Relaxed structures: MnFePt3Ni3

In MnFePt3Ni3, every Mn atom was replaced by V, Co, Cu or Pd. Each began in the structure of MnFePt3Ni3, and the atoms and the lattice relaxed within its symmetry.

CoFePt3Ni3 (P-4m2), spin-polarized, relaxed in PBE (VASP):
{"group": "P-4m2", "cell": {"a": 3.714, "c": 7.537}, "sites": [["Co", "1a", 0, 0, 0], ["Fe", "1d", 0, 0, 0.5], ["Ni", "1c", 0.5, 0.5, 0.5], ["Ni", "2g", 0, 0.5, 0.2574], ["Pt", "1b", 0.5, 0.5, 0], ["Pt", "2g", 0, 0.5, 0.7389]]}
